Crystal record: ScInAl2O6 (R32)

ScInAl2O6 was derived from ScInAl2O6 (R3; itself made from In2O3 by substitution) by rearranging the Sc and In atoms into a pattern of space group R32.

How was it computed?
VASP relaxed the cell in PBEsol, with PBE PAW potentials (O, Al, Sc_sv, In_d), a 520 eV cutoff, Gaussian smearing of 0.02 eV. That geometry also served for r2SCAN (VASP). A copy was also relaxed with the machine-learned potential MACE-MPA-0.

Computing times, on virtual CPUs of a shared server
Method | k-points | One run
PBEsol (VASP) | 5×5×5 | 3.3 min on 2 CPUs
r2SCAN (VASP) | 5×5×5 | 4.3 min on 4 CPUs
MACE-MPA-0 | n/a | 1 s on 1 CPU
One run is the wall time to compute the 20-atom cell from scratch, at fixed geometry with those k-points, plus any analysis of its bands, orbitals and charges, which differs between methods.

Where are the atoms?
{"space_group": "R32 (No. 155, hexagonal axes)", "abc_angstrom": [5.133, 5.133, 27.155], "angles": [90, 90, 120], "sites": [["O", "9d", 0, 0.2701, 0], ["O", "9e", 0, 0.2805, 0.5], ["O", "18f", 0.3326, 0.3316, 0.0847], ["Al", "6c", 0, 0, 0.4491], ["Al", "6c", 0, 0, 0.0521], ["Sc", "6c", 0, 0, 0.1963], ["In", "6c", 0, 0, 0.303]]}

What does the calculation predict?
Property | PBEsol | MACE-MPA-0 | r2SCAN
Band gap (eV) | 3.43 | n/a | 4.18
Formation energy (eV/atom) | −2.814 | −2.844 | n/a
Volume per atom (Å³) | 10.33 | 10.58 | n/a
Bulk modulus (GPa) | n/a | 190 | n/a

In PBEsol the valence edge is mainly O p; the conduction edge is mainly In s and O s.

What is known of its stability?
At 0 K, MACE-MPA-0 finds no imaginary vibration in a supercell of 80 atoms. In PBEsol another ordering, of space group R3, lies 4 meV/atom lower.